Orthorhombic Cu4Hg2SnGeSe8 from first principles

This crystal was modelled from Cu2HgSnS4 (I-42m) by replacing 50% of the Sn by Ge in an ordered pattern, then replacing S by Se.

We optimised the atoms and lattice with plane-wave PBEsol in VASP, keeping the symmetry. We then ran the hybrid HSE06 (VASP) on the result. For comparison we relaxed it with the machine-learned potential MACE-MPA-0.

Computing times, on virtual CPUs of a shared Intel Xeon server
Method | k-points | One run
PBEsol (VASP) | 4×4×3 | 5.2 min on 2 CPUs
r2SCAN (VASP) | 4×4×3 | 9.9 min on 4 CPUs
HSE06 (VASP) | 2×2×2 | 7.5 min on 12 CPUs
MACE-MPA-0 | n/a | under 1 s on 1 CPU
One run is the wall time to compute the 16-atom cell from scratch, at fixed geometry with those k-points, plus any analysis of its bands, orbitals and charges, which differs between methods.

Spin-orbit coupling is left out of the properties listed below, though the crystal holds Hg.

The crystal is orthorhombic (Amm2). Its primitive cell in extended XYZ format, in Å:
16
Lattice="-2.8962 2.8962 -5.6085 2.8962 -2.8962 -5.6085 -5.7974 -5.7974 0" pbc="T T T"
Se 1.341 -1.341 -7.127
Se -4.383 -1.415 -7.25
Se -4.319 -4.319 -9.609
Se -1.342 -1.342 -4.056
Se -1.341 1.341 -7.127
Se -1.415 -4.383 -7.25
Se -4.455 -4.455 -4.056
Se -1.479 -1.479 -9.609
Cu -5.814 -2.938 -2.803
Cu 0.016 -2.859 -2.803
Cu -2.938 -5.814 -2.803
Cu -2.859 0.016 -2.803
Ge 0 0 -5.592
Sn -2.899 -2.899 -0.009
Hg 0 0 -0.025
Hg -2.899 -2.899 -5.595

Cu has 4 Se at 2.39 Å; Sn has 4 Se at 2.58 Å; Hg has 4 Se at 2.65 to 2.69 Å.

At 0 K, MACE-MPA-0 finds no imaginary vibration at the zone centre.

Property | PBEsol | HSE06 | MACE-MPA-0
Band gap (eV) | 0.00 | 0.39 | n/a
Formation energy (eV/atom) | −0.242 | n/a | −0.269
Volume per atom (Å³) | 23.54 | n/a | 24.82
Bulk modulus (GPa) | n/a | n/a | 51

It has no band gap in PBEsol.